Relaxed structures from a DFT study of Fe on Si's site in SiO2 (P3221)

They can include metastable forms and reference structures, such as a clean host or a free molecule. Learned potentials proposed many of the starting structures, and made any amorphous part.

A periodic cell (FeO48Si23, charge -2, atomic moments summing to 3.8 μB), relaxed in r2SCAN:
72
Lattice="-4.9196 -8.521 0 -9.8392 0 0 0 0 -10.8317" pbc="T T T"
Si -13.403 -6.242 -10.8
Si -8.46 -6.228 -10.826
Si -6.136 -1.973 -10.743
O -9.501 -1.999 -10.365
O -11.911 -6.041 -10.243
O -7.008 -5.943 -10.175
O -4.645 -1.72 -10.173
O -9.433 -6.73 -9.669
O -2.189 -2.542 -9.75
O -4.567 -6.626 -9.6
O -7.118 -2.524 -9.598
Si -10.952 -6.716 -9.078
Si -6.024 -6.403 -8.959
Si -8.646 -2.383 -9.018
Si -3.61 -2.231 -9.046
O -11.38 -8.175 -8.712
O -9.135 -3.871 -8.52
O -6.541 -7.804 -8.358
O -4.137 -3.579 -8.346
O -8.915 -1.353 -7.881
O -3.44 -1.099 -7.922
O -10.944 -5.628 -7.844
O -6.038 -5.252 -7.822
Si -10.029 -4.423 -7.292
Si -5.11 -4.098 -7.151
Fe -7.679 -0.003 -7.218
Si -2.505 0 -7.222
O -13.837 -7.171 -6.562
O -10.956 -3.268 -6.622
O -6.024 -2.893 -6.597
O -8.356 -7.419 -6.519
O -9.055 -4.94 -6.097
O -1.621 -0.717 -6.085
O -4.214 -4.652 -5.926
O -6.457 -0.345 -5.727
Si -10.942 -2.117 -5.485
Si -8.528 -6.288 -5.395
Si -3.727 -6.141 -5.426
Si -6.031 -1.806 -5.362
O -12.037 -6.003 -4.848
O -9.484 -1.895 -4.845
O -4.511 -1.795 -4.772
O -7.108 -5.976 -4.692
O -9.562 -6.799 -4.269
O -2.085 -2.579 -4.268
O -6.99 -2.479 -4.198
O -4.581 -6.524 -4.08
Si -11.054 -6.549 -3.7
Si -8.484 -2.277 -3.642
Si -3.537 -2.294 -3.617
Si -6.073 -6.425 -3.533
O -8.999 -3.652 -2.967
O -11.581 -7.864 -2.934
O -6.524 -7.858 -2.943
O -4.125 -3.615 -2.903
O -10.924 -5.409 -2.549
O -8.536 -1.115 -2.508
O -3.443 -1.138 -2.481
O -6.082 -5.326 -2.347
Si -9.991 -4.298 -1.869
Si -12.522 -8.52 -1.805
Si -2.533 0 -1.806
Si -5.068 -4.221 -1.743
O -11.004 -3.193 -1.263
O -13.455 -7.401 -1.106
O -8.365 -7.383 -1.131
O -6.001 -3.108 -1.067
O -9.051 -4.909 -0.708
O -6.667 -0.656 -0.673
O -1.605 -0.662 -0.667
O -4.08 -4.866 -0.64
Si -10.994 -2.095 -0.077

A periodic cell (FeO48Si23, atomic moments summing to 3.8 μB), relaxed in r2SCAN:
72
Lattice="-4.9196 -8.521 0 -9.8392 0 0 0 0 -10.8317" pbc="T T T"
Si -8.513 -6.258 -10.822
Si -10.98 -2.005 -10.829
O -11.981 -5.933 -10.249
O -9.513 -1.813 -10.184
O -4.625 -1.759 -10.209
O -7.075 -5.995 -10.147
O -9.542 -6.787 -9.693
O -7.06 -2.61 -9.717
O -2.156 -2.491 -9.673
O -4.598 -6.688 -9.645
Si -11.023 -6.545 -9.098
Si -8.52 -2.435 -9.07
Si -6.052 -6.466 -8.988
Si -3.616 -2.24 -9.041
O -11.624 -7.983 -8.648
O -9.1 -3.826 -8.49
O -4.138 -3.608 -8.369
O -6.553 -7.859 -8.35
O -3.535 -1.106 -7.896
O -10.952 -5.528 -7.839
O -5.995 -5.35 -7.815
O -8.44 -1.452 -7.782
Si -10.01 -4.353 -7.254
Si -7.502 -8.52 -7.221
Si -5.09 -4.167 -7.189
Fe -7.624 -0.002 -7.222
O -13.36 -7.075 -6.661
O -10.913 -3.167 -6.631
O -6.03 -2.992 -6.601
O -8.456 -7.413 -6.546
O -9.059 -4.911 -6.073
O -1.634 -0.659 -6.092
O -4.181 -4.698 -5.955
O -6.705 -0.539 -5.794
Si -10.97 -2.053 -5.456
Si -8.537 -6.279 -5.401
Si -3.601 -6.089 -5.375
Si -6.103 -1.975 -5.342
O -7.077 -6.028 -4.769
O -9.516 -1.832 -4.798
O -11.981 -5.915 -4.727
O -4.622 -1.731 -4.746
O -4.595 -6.711 -4.261
O -2.153 -2.526 -4.298
O -9.545 -6.761 -4.234
O -7.061 -2.589 -4.192
Si -11 -6.513 -3.586
Si -6.06 -6.516 -3.614
Si -8.535 -2.3 -3.601
Si -3.591 -2.263 -3.62
O -11.554 -7.891 -2.962
O -6.549 -7.913 -2.978
O -9.07 -3.672 -2.953
O -4.118 -3.653 -2.995
O -8.495 -1.146 -2.466
O -10.924 -5.434 -2.389
O -6.01 -5.4 -2.449
O -3.485 -1.159 -2.443
Si -9.994 -4.274 -1.777
Si -5.071 -4.245 -1.835
Si -7.57 0 -1.805
Si -2.563 0 -1.805
O -8.408 -7.364 -1.167
O -10.933 -3.119 -1.164
O -6 -3.084 -1.225
O -13.415 -7.374 -1.145
O -4.15 -4.848 -0.657
O -9.043 -4.87 -0.617
O -6.638 -0.63 -0.645
O -1.629 -0.607 -0.632
Si -3.616 -6.221 -0.009
Si -6.08 -2.008 -0.025

A periodic cell (FeO48Si23, charge +2, atomic moments summing to 1.9 μB), relaxed in r2SCAN:
72
Lattice="-4.9196 -8.521 0 -9.8392 0 0 0 0 -10.8317" pbc="T T T"
O -12.011 -6.031 -10.198
O -7.055 -6.02 -10.216
O -9.528 -1.753 -10.203
O -4.593 -1.738 -10.209
O -9.508 -6.74 -9.67
O -7.033 -2.48 -9.652
O -4.601 -6.781 -9.649
O -2.136 -2.491 -9.648
Si -10.951 -6.423 -9.081
Si -8.524 -2.351 -9.121
Si -6.08 -6.542 -9.039
Si -3.607 -2.251 -9.033
O -11.459 -7.931 -8.439
O -6.606 -7.921 -8.393
O -9.054 -3.647 -8.356
O -4.149 -3.644 -8.416
O -6.02 -5.421 -7.868
O -10.933 -5.408 -7.846
O -8.515 -1.199 -7.833
O -3.575 -1.149 -7.85
Si -5.083 -4.267 -7.271
Si -10.003 -4.254 -7.172
Fe -7.52 -0.004 -7.221
Si -2.63 0.001 -7.223
O -8.491 -7.368 -6.594
O -13.439 -7.339 -6.598
O -10.94 -3.101 -6.575
O -6.014 -3.114 -6.597
O -4.127 -4.877 -6.093
O -1.687 -0.601 -6.053
O -9.067 -4.875 -6.028
O -6.537 -0.587 -5.997
Si -8.525 -6.268 -5.41
Si -6.033 -2.098 -5.362
Si -1.162 -1.979 -5.404
Si -3.603 -6.172 -5.324
O -11.951 -6.041 -4.792
O -7.054 -6.028 -4.794
O -4.592 -1.78 -4.769
O -9.524 -1.739 -4.793
O -9.512 -6.782 -4.236
O -4.607 -6.764 -4.239
O -7.095 -2.491 -4.247
O -2.138 -2.501 -4.229
Si -10.96 -6.543 -3.583
Si -6.096 -6.537 -3.601
Si -8.568 -2.259 -3.597
Si -3.59 -2.275 -3.575
O -11.532 -7.926 -2.989
O -6.605 -7.93 -2.986
O -9.079 -3.654 -2.986
O -4.146 -3.67 -2.986
O -10.934 -5.42 -2.428
O -6.012 -5.42 -2.442
O -8.481 -1.155 -2.428
O -3.56 -1.161 -2.416
Si -12.466 -8.52 -1.806
Si -10.005 -4.255 -1.805
Si -5.085 -4.264 -1.805
Si -2.621 0.001 -1.806
O -13.4 -7.362 -1.184
O -8.48 -7.358 -1.195
O -10.933 -3.101 -1.168
O -6.016 -3.101 -1.183
O -9.066 -4.851 -0.623
O -4.159 -4.865 -0.623
O -6.615 -0.594 -0.623
O -1.686 -0.59 -0.626
Si -3.646 -6.26 -0.014
Si -8.508 -6.245 -0.036
Si -6.042 -1.977 -0.029
Si -1.177 -1.983 -0.01

A periodic cell (FeO48Si23, charge -4, atomic moments summing to 3.9 μB), relaxed in r2SCAN:
72
Lattice="-4.9196 -8.521 0 -9.8392 0 0 0 0 -10.8317" pbc="T T T"
Si -13.351 -6.237 -10.773
Si -10.952 -1.989 -10.777
Si -8.637 -6.328 -10.711
Si -6.298 -1.913 -10.592
O -7.133 -6.108 -10.155
O -9.526 -1.729 -10.173
O -11.93 -5.994 -10.1
O -4.742 -1.756 -10.004
O -7.19 -3.168 -9.915
O -4.64 -6.681 -9.703
O -2.216 -2.451 -9.688
O -9.579 -6.809 -9.526
O -7.225 -0.937 -9.516
Si -8.35 -2.261 -9.051
Si -6.062 -6.467 -9.004
Si -3.641 -2.226 -8.966
Si -11.114 -6.73 -8.764
O -9.212 -3.749 -8.67
O -6.516 -7.863 -8.326
O -4.054 -3.62 -8.26
O -6.021 -5.311 -7.873
O -3.458 -1.106 -7.801
O -10.938 -5.434 -7.723
Fe -12.328 -8.464 -7.635
O -8.557 -1.635 -7.576
Si -9.96 -4.219 -7.358
Si -7.444 -8.484 -7.169
Si -5.113 -4.17 -7.163
O -13.645 -7.237 -6.685
O -10.911 -3.116 -6.609
O -6.014 -2.965 -6.616
O -8.326 -7.304 -6.522
O -8.932 -4.753 -6.169
O -1.63 -0.603 -5.99
O -4.318 -4.769 -5.9
O -6.436 -0.39 -5.901
Si -3.735 -6.249 -5.49
Si -8.502 -6.117 -5.449
Si -10.927 -2.023 -5.444
Si -6.062 -1.824 -5.436
O -12.107 -5.927 -4.841
O -4.56 -1.825 -4.764
O -7.105 -5.883 -4.667
O -9.524 -1.82 -4.712
O -9.586 -6.588 -4.351
O -2.104 -2.531 -4.274
O -4.651 -6.719 -4.194
O -7.016 -2.463 -4.246
Si -11.064 -6.395 -3.73
Si -3.559 -2.298 -3.618
Si -8.456 -2.221 -3.588
Si -6.074 -6.413 -3.532
O -11.525 -7.749 -3.016
O -6.658 -7.772 -2.883
O -4.038 -3.658 -2.914
O -8.932 -3.582 -2.844
O -10.951 -5.24 -2.595
O -3.466 -1.146 -2.482
O -8.453 -1.025 -2.505
O -5.961 -5.316 -2.36
Si -12.355 -8.476 -1.831
Si -7.547 -8.511 -1.752
Si -9.978 -4.237 -1.792
Si -5.008 -4.163 -1.704
O -8.541 -7.469 -1.051
O -13.287 -7.368 -1.106
O -10.911 -3.102 -1.136
O -5.85 -2.997 -1.089
O -6.378 -0.681 -0.921
O -9.151 -5.02 -0.672
O -4.019 -4.862 -0.627
O -1.652 -0.619 -0.64

A periodic cell (FeO48Si23, charge -3, atomic moments summing to 3 μB), relaxed in r2SCAN:
72
Lattice="-4.9196 -8.521 0 -9.8392 0 0 0 0 -10.8317" pbc="T T T"
Si -13.436 -6.254 -10.787
Si -10.936 -1.937 -10.767
Si -8.696 -6.367 -10.714
Si -6.267 -1.891 -10.594
O -7.235 -6.11 -10.085
O -9.526 -1.64 -10.118
O -12.039 -6.069 -10.034
O -4.731 -1.732 -10.001
O -7.25 -3.052 -9.929
O -4.731 -6.735 -9.75
O -2.201 -2.438 -9.692
O -9.676 -6.923 -9.569
O -7.155 -0.859 -9.363
Si -6.12 -6.5 -8.992
Si -8.391 -2.212 -9.001
Si -3.629 -2.237 -8.97
Si -11.143 -6.729 -8.786
O -9.206 -3.692 -8.598
O -6.542 -7.896 -8.303
O -4.061 -3.65 -8.316
O -6.016 -5.343 -7.871
O -3.472 -1.148 -7.776
Fe -12.33 -8.467 -7.721
O -10.907 -5.483 -7.743
O -8.571 -1.53 -7.538
Si -9.967 -4.243 -7.323
Si -5.092 -4.199 -7.189
Si -7.467 -8.519 -7.143
O -13.453 -7.234 -6.743
O -10.934 -3.153 -6.596
O -5.998 -3.004 -6.63
O -8.356 -7.335 -6.51
O -8.949 -4.789 -6.149
O -6.355 -0.401 -6.077
O -4.257 -4.803 -5.956
O -1.631 -0.627 -5.976
Si -3.655 -6.26 -5.519
Si -6.038 -1.816 -5.497
Si -8.49 -6.147 -5.427
Si -10.944 -2.053 -5.429
O -12.057 -5.926 -4.826
O -4.557 -1.805 -4.786
O -7.07 -5.898 -4.697
O -9.535 -1.866 -4.707
O -4.626 -6.753 -4.273
O -9.547 -6.599 -4.294
O -2.116 -2.554 -4.264
O -7.013 -2.395 -4.296
Si -11.03 -6.385 -3.692
Si -6.031 -6.422 -3.567
Si -3.568 -2.28 -3.626
Si -8.443 -2.23 -3.596
O -11.508 -7.747 -2.994
O -6.622 -7.766 -2.892
O -4.047 -3.633 -2.91
O -8.87 -3.597 -2.82
O -10.936 -5.216 -2.57
O -3.463 -1.123 -2.499
O -8.454 -1.028 -2.518
O -5.922 -5.317 -2.395
Si -12.386 -8.463 -1.84
Si -7.533 -8.493 -1.774
Si -9.951 -4.215 -1.775
Si -5.011 -4.149 -1.709
O -8.549 -7.458 -1.081
O -13.328 -7.347 -1.143
O -10.845 -3.044 -1.127
O -5.851 -2.979 -1.078
O -6.461 -0.646 -0.846
O -9.212 -5.025 -0.606
O -4.043 -4.848 -0.605
O -1.654 -0.581 -0.634

A periodic cell (FeO48Si23, charge -1, atomic moments summing to 4.8 μB), relaxed in r2SCAN:
72
Lattice="-4.9196 -8.521 0 -9.8392 0 0 0 0 -10.8317" pbc="T T T"
Si -13.416 -6.229 -10.825
Si -8.482 -6.241 -10.825
Si -6.112 -1.989 -10.79
O -11.928 -5.984 -10.259
O -9.516 -1.895 -10.27
O -7.029 -5.976 -10.173
O -4.642 -1.732 -10.175
O -9.472 -6.749 -9.67
O -2.178 -2.525 -9.718
O -4.568 -6.662 -9.628
O -7.096 -2.533 -9.634
Si -10.978 -6.609 -9.084
Si -6.027 -6.444 -8.983
Si -8.596 -2.396 -9.024
Si -3.613 -2.238 -9.039
O -11.506 -8.03 -8.634
O -9.115 -3.85 -8.508
O -6.534 -7.842 -8.361
O -4.137 -3.597 -8.356
O -3.474 -1.11 -7.9
O -10.957 -5.55 -7.843
O -6.012 -5.312 -7.826
O -8.731 -1.398 -7.801
Si -10.017 -4.375 -7.27
Si -5.098 -4.146 -7.173
Fe -7.68 -0.001 -7.221
Si -2.531 0.001 -7.221
O -13.652 -7.124 -6.644
O -10.931 -3.207 -6.619
O -6.038 -2.97 -6.598
O -8.392 -7.409 -6.541
O -9.057 -4.922 -6.085
O -1.613 -0.678 -6.082
O -4.196 -4.673 -5.936
O -6.588 -0.491 -5.805
Si -10.945 -2.076 -5.461
Si -8.532 -6.281 -5.403
Si -3.678 -6.128 -5.421
Si -6.058 -1.912 -5.356
O -12.016 -5.994 -4.812
O -9.485 -1.86 -4.817
O -4.552 -1.774 -4.772
O -7.098 -5.993 -4.723
O -9.561 -6.788 -4.267
O -2.106 -2.545 -4.271
O -4.598 -6.628 -4.175
O -7.008 -2.538 -4.182
Si -11.032 -6.532 -3.653
Si -6.072 -6.471 -3.571
Si -8.496 -2.292 -3.617
Si -3.559 -2.281 -3.619
O -11.56 -7.881 -2.95
O -6.547 -7.887 -2.962
O -9.024 -3.666 -2.959
O -4.126 -3.633 -2.947
O -10.928 -5.412 -2.489
O -8.507 -1.134 -2.481
O -3.475 -1.149 -2.461
O -6.044 -5.367 -2.391
Si -9.992 -4.286 -1.829
Si -5.069 -4.234 -1.783
Si -7.579 0.001 -1.805
Si -2.558 0 -1.806
O -8.396 -7.372 -1.152
O -10.966 -3.152 -1.22
O -13.427 -7.384 -1.131
O -6.005 -3.105 -1.127
O -9.053 -4.891 -0.664
O -6.645 -0.64 -0.657
O -4.105 -4.853 -0.648
O -1.628 -0.632 -0.647
Si -10.992 -2.049 -0.04

A periodic cell (FeO48Si23, charge +1, atomic moments summing to 2.9 μB), relaxed in r2SCAN:
72
Lattice="-4.9196 -8.521 0 -9.8392 0 0 0 0 -10.8317" pbc="T T T"
O -12 -6.028 -10.186
O -7.073 -5.997 -10.175
O -9.517 -1.808 -10.207
O -4.615 -1.752 -10.21
O -9.523 -6.776 -9.671
O -7.049 -2.59 -9.705
O -2.147 -2.492 -9.668
O -4.611 -6.731 -9.641
Si -10.978 -6.519 -9.053
Si -8.525 -2.433 -9.112
Si -6.076 -6.493 -9.007
Si -3.612 -2.245 -9.043
O -11.511 -8.019 -8.519
O -6.589 -7.879 -8.366
O -9.087 -3.776 -8.437
O -4.134 -3.63 -8.398
O -8.456 -1.338 -7.862
O -3.56 -1.124 -7.881
O -10.944 -5.507 -7.804
O -6.01 -5.374 -7.835
Si -7.532 -8.519 -7.221
Si -10.008 -4.32 -7.21
Si -5.087 -4.201 -7.234
Fe -7.592 -0.003 -7.223
O -8.48 -7.394 -6.561
O -13.375 -7.19 -6.581
O -10.926 -3.142 -6.612
O -6.018 -3.013 -6.635
O -1.668 -0.638 -6.076
O -9.056 -4.888 -6.044
O -4.167 -4.752 -6.011
O -6.594 -0.504 -5.923
Si -8.532 -6.272 -5.399
Si -10.994 -2.025 -5.438
Si -6.057 -2.001 -5.386
Si -3.606 -6.093 -5.333
O -7.068 -6.026 -4.774
O -9.53 -1.788 -4.801
O -4.606 -1.739 -4.765
O -11.971 -5.936 -4.739
O -7.081 -2.494 -4.256
O -2.153 -2.525 -4.272
O -9.535 -6.768 -4.232
O -4.6 -6.715 -4.238
Si -10.985 -6.517 -3.58
Si -6.078 -6.523 -3.599
Si -8.551 -2.272 -3.61
Si -3.595 -2.269 -3.603
O -11.552 -7.899 -2.976
O -6.581 -7.921 -2.982
O -9.053 -3.661 -2.97
O -4.135 -3.664 -3.001
O -8.492 -1.144 -2.457
O -10.92 -5.424 -2.398
O -6.011 -5.416 -2.428
O -3.522 -1.163 -2.431
Si -9.989 -4.258 -1.794
Si -5.066 -4.261 -1.818
Si -7.562 0 -1.805
Si -2.594 0.001 -1.804
O -13.412 -7.375 -1.155
O -8.446 -7.361 -1.177
O -10.933 -3.104 -1.183
O -5.995 -3.094 -1.215
O -9.059 -4.858 -0.612
O -4.132 -4.859 -0.641
O -6.636 -0.623 -0.632
O -1.66 -0.598 -0.627
Si -8.517 -6.252 -0.007
Si -3.631 -6.249 0
Si -6.064 -2.005 -0.031
Si -1.158 -1.997 -0.012

A periodic cell (FeO108Si53, charge -2, atomic moments summing to 3.8 μB), relaxed in r2SCAN:
162
Lattice="7.3794 -4.2605 -10.8317 0 8.521 -10.8317 7.3794 4.2605 10.8317" pbc="T T T"
O 8.297 5.602 -17.387
O 5.721 3.595 -16.894
Si 6.291 2.214 -16.3
O 7.746 2.417 -15.651
O 7.706 6.23 -14.872
Si 8.751 1.983 -14.466
Si 11.078 6.277 -14.518
Si 6.204 6.349 -14.349
O 8.189 0.621 -13.79
O 10.604 4.929 -13.777
O 5.687 4.951 -13.734
O 11.16 7.421 -13.355
O 8.741 3.128 -13.313
O 6.164 7.478 -13.185
Si 9.663 4.275 -12.655
Si 7.249 0 -12.637
Si 4.755 4.281 -12.602
O 6.295 1.127 -11.978
O 8.718 5.397 -11.98
O 3.782 5.36 -11.919
O 8.19 -0.62 -11.483
O 5.714 3.641 -11.468
O 10.59 3.64 -11.486
O 13.068 7.831 -11.541
O 3.223 7.853 -11.495
O 8.14 7.914 -11.466
Si 6.224 2.258 -10.825
Si 3.699 6.504 -10.756
Si 8.66 6.525 -10.83
O 7.688 2.482 -10.192
O 5.189 6.725 -10.169
O 10.122 6.767 -10.19
O 10.144 1.743 -9.692
O 5.207 1.801 -9.655
O 7.661 6.017 -9.668
O 12.593 5.996 -9.721
O 7.745 -2.419 -9.624
O 2.705 5.989 -9.606
Si 11.159 6.273 -9.05
Si 6.291 -2.214 -8.976
Si 3.76 2.049 -8.989
Si 8.694 1.987 -9.028
Si 1.177 6.166 -9.046
Si 6.204 6.257 -9.011
O 3.386 8.94 -8.681
O 10.646 4.891 -8.396
O 8.197 9.147 -8.389
O 13.101 9.186 -8.382
O 8.172 0.63 -8.345
O 5.702 4.881 -8.34
O 8.769 3.133 -7.891
O 0.918 7.175 -7.887
O 6.337 7.378 -7.863
O 11.257 7.399 -7.898
O 6.274 -1.068 -7.833
O 3.809 3.171 -7.83
Si 7.206 0.069 -7.164
Si 4.711 4.347 -7.172
Si 9.717 4.26 -7.241
Fe 2.158 8.519 -7.221
Si 7.259 8.521 -7.221
Si 12.207 8.521 -7.221
O 11.191 1.092 -6.613
O 6.242 1.268 -6.641
O 13.654 5.328 -6.612
O 8.795 5.405 -6.586
O 3.794 5.52 -6.585
O 6.338 9.665 -6.579
O 11.258 9.644 -6.543
O 0.791 3.629 -6.098
O 10.646 3.609 -6.094
O 8.196 7.895 -6.052
O 3.265 -0.631 -6.045
O 5.625 3.713 -5.987
O 8.065 -0.409 -5.888
O 3.387 8.103 -5.76
Si 11.14 2.212 -5.453
Si 3.779 -2.012 -5.391
Si 8.556 -1.909 -5.397
Si 1.314 2.273 -5.414
Si 6.185 2.316 -5.413
Si 8.741 6.517 -5.415
Si 3.8 6.647 -5.381
O 10.083 -1.731 -4.836
O 2.764 2.518 -4.75
O 7.649 2.541 -4.765
O 12.587 2.461 -4.786
O 5.34 6.632 -4.826
O 10.213 6.758 -4.8
O 5.213 -1.733 -4.72
O 5.212 1.745 -4.25
O 10.113 1.747 -4.293
O 12.669 6.003 -4.267
O 5.189 10.318 -4.272
O 10.122 10.275 -4.251
O 2.855 5.99 -4.194
O 7.791 5.973 -4.227
Si 3.763 1.994 -3.587
Si 8.667 2.005 -3.627
Si 13.603 2.003 -3.617
Si 6.294 6.167 -3.642
Si 11.215 6.258 -3.628
Si 8.659 10.517 -3.611
O 3.211 0.618 -2.959
O 8.133 0.643 -2.954
O 13.094 0.619 -2.975
O 5.768 4.791 -2.988
O 10.673 4.886 -2.967
O 8.139 9.127 -2.975
O 8.799 3.126 -2.465
O 13.674 3.132 -2.463
O 6.327 7.277 -2.468
O 11.253 7.38 -2.464
O 8.717 11.645 -2.461
O 3.865 3.096 -2.409
Si 2.284 -0.015 -1.787
Si 12.135 -0.021 -1.841
Si 7.197 0.051 -1.775
Si 4.806 4.26 -1.805
Si 9.736 4.26 -1.806
Si 7.196 8.47 -1.834
O 6.163 9.563 -1.255
O 3.864 5.423 -1.202
O 1.364 1.134 -1.131
O 11.254 1.14 -1.147
O 6.328 1.244 -1.141
O 8.802 5.396 -1.147
O 8.132 7.878 -0.655
O 10.671 3.633 -0.643
O 5.767 3.729 -0.621
Si 6.205 10.693 -0.092
Si 1.372 2.278 0.023
Si 11.214 2.262 0.017
Si 6.294 2.354 0.033
Si 3.763 6.526 -0.024
Si 8.667 6.515 0.017
O 7.707 10.811 0.43
O 2.856 2.532 0.585
O 7.791 2.547 0.616
O 5.212 6.776 0.639
O 12.669 2.517 0.654
O 10.113 6.774 0.684
O 10.214 1.762 1.19
O 5.34 1.889 1.218
O 7.649 5.978 1.153
Si 3.8 1.874 1.773
Si 8.742 2.004 1.805
Si 6.185 6.204 1.801
O 8.066 8.927 2.276
O 5.627 4.806 2.376
O 10.647 4.913 2.484
O 3.794 3.002 2.976
O 8.795 3.118 2.974
O 6.241 7.253 3.029
Si 4.712 4.175 3.561
Si 9.716 4.262 3.63
Si 7.206 8.451 3.552
O 8.768 5.388 4.28
O 5.703 3.64 4.73
Si 6.205 2.265 5.401
O 7.662 2.505 6.058
O 7.687 6.039 6.581

A periodic cell (FeO108Si53, atomic moments summing to 3.8 μB), relaxed in r2SCAN:
162
Lattice="7.3794 -4.2605 -10.8317 0 8.521 -10.8317 7.3794 4.2605 10.8317" pbc="T T T"
O 8.79 5.695 -17.483
O 5.729 3.621 -16.907
Si 6.249 2.228 -16.285
O 7.705 2.46 -15.631
O 7.71 6.074 -15.086
Si 8.677 1.968 -14.436
Si 6.241 6.27 -14.445
Si 11.151 6.28 -14.413
O 8.106 0.605 -13.799
O 5.746 4.866 -13.828
O 10.601 4.897 -13.8
O 8.743 3.111 -13.293
O 6.287 7.376 -13.267
O 11.235 7.363 -13.215
Si 4.794 4.26 -12.67
Si 7.166 0 -12.638
Si 9.669 4.261 -12.644
O 3.857 5.42 -12.061
O 6.236 1.149 -11.995
O 8.731 5.401 -11.996
O 8.105 -0.606 -11.476
O 10.608 3.646 -11.479
O 5.703 3.659 -11.477
O 3.219 7.885 -11.474
O 8.161 7.911 -11.472
O 13.124 7.915 -11.448
Si 3.77 6.502 -10.862
Si 8.676 -1.968 -10.839
Si 6.208 2.272 -10.83
Si 11.134 2.263 -10.84
Si 8.68 6.523 -10.833
O 7.677 2.491 -10.206
O 5.22 6.753 -10.205
O 10.144 6.758 -10.199
O 10.137 1.76 -9.672
O 2.783 5.907 -9.725
O 7.681 6.027 -9.663
O 12.608 6.014 -9.674
O 7.704 -2.46 -9.643
O 5.212 1.797 -9.649
Si 1.325 6.092 -9.075
Si 6.249 -2.228 -8.99
Si 3.753 2.024 -9.003
Si 8.678 2.003 -9.035
Si 6.217 6.262 -9.03
Si 11.15 6.263 -9.035
O 3.162 9.081 -8.636
O 8.154 0.629 -8.375
O 5.686 4.886 -8.379
O 10.623 4.884 -8.389
O 8.158 9.14 -8.385
O 13.108 9.16 -8.367
O 8.739 3.13 -7.879
O 6.281 7.383 -7.868
O 11.225 7.389 -7.879
O 6.312 -1.127 -7.804
O 3.806 3.148 -7.841
O 1.409 7.084 -7.792
Si 7.209 0.066 -7.191
Si 4.736 4.304 -7.206
Si 9.684 4.261 -7.231
Fe 2.241 8.52 -7.222
Si 7.222 8.521 -7.222
Si 12.164 8.521 -7.221
O 11.187 1.113 -6.602
O 6.249 1.227 -6.613
O 8.75 5.402 -6.582
O 13.693 5.388 -6.64
O 3.81 5.476 -6.59
O 6.283 9.659 -6.575
O 11.225 9.653 -6.563
O 3.243 -0.624 -6.054
O 0.774 3.63 -6.07
O 10.622 3.626 -6.078
O 8.156 7.9 -6.057
O 5.658 3.701 -6.02
O 8.123 -0.442 -5.949
O 3.163 7.96 -5.809
Si 3.77 -2.002 -5.408
Si 8.706 -1.833 -5.369
Si 11.133 2.237 -5.44
Si 1.298 2.257 -5.408
Si 6.198 2.309 -5.41
Si 8.687 6.519 -5.417
Si 3.738 6.513 -5.349
O 5.229 -1.753 -4.769
O 2.758 2.5 -4.772
O 7.664 2.528 -4.773
O 12.592 2.465 -4.793
O 5.221 6.743 -4.759
O 10.153 6.752 -4.788
O 10.163 -1.648 -4.719
O 10.125 1.758 -4.271
O 12.615 5.986 -4.296
O 5.215 1.768 -4.245
O 2.769 5.921 -4.194
O 7.693 6.016 -4.245
O 5.222 10.289 -4.238
O 10.144 10.284 -4.243
Si 3.754 1.997 -3.603
Si 8.672 2.006 -3.62
Si 13.587 1.989 -3.613
Si 6.232 6.243 -3.603
Si 11.165 6.243 -3.635
Si 8.68 10.518 -3.61
O 3.229 0.614 -2.964
O 8.152 0.621 -2.977
O 13.083 0.601 -2.967
O 5.705 4.859 -2.97
O 10.63 4.871 -2.978
O 8.162 9.131 -2.971
O 11.248 7.367 -2.477
O 3.821 3.111 -2.436
O 8.761 3.113 -2.444
O 13.615 3.111 -2.449
O 6.295 7.361 -2.438
O 8.73 11.641 -2.447
Si 2.289 0 -1.799
Si 7.224 0.005 -1.805
Si 12.173 0.001 -1.774
Si 4.758 4.26 -1.805
Si 9.697 4.261 -1.806
Si 7.224 8.515 -1.807
O 1.363 1.15 -1.151
O 6.295 1.159 -1.173
O 3.821 5.409 -1.176
O 8.762 5.409 -1.167
O 6.286 9.666 -1.177
O 11.248 1.154 -1.136
O 10.63 3.65 -0.634
O 5.704 3.66 -0.64
O 8.15 7.901 -0.633
Si 6.231 2.276 -0.007
Si 11.165 2.278 0.023
Si 8.672 6.516 0.009
Si 6.241 10.772 0.001
O 7.693 2.503 0.635
O 2.768 2.6 0.583
O 5.216 6.753 0.633
O 7.709 10.968 0.642
O 12.614 2.534 0.684
O 10.124 6.764 0.661
O 5.22 1.777 1.148
O 10.153 1.767 1.175
O 7.663 5.993 1.161
Si 3.736 2.008 1.738
Si 8.688 2 1.805
Si 6.197 6.212 1.798
O 8.121 8.962 2.336
O 5.657 4.818 2.407
O 10.623 4.894 2.466
O 3.808 3.044 2.979
O 8.751 3.118 2.97
O 6.247 7.294 3.002
Si 4.736 4.216 3.594
Si 9.685 4.26 3.619
Si 7.208 8.454 3.579
O 8.739 5.391 4.267
O 5.686 3.634 4.766
Si 6.218 2.259 5.419
O 7.682 2.494 6.051
O 7.678 6.03 6.596
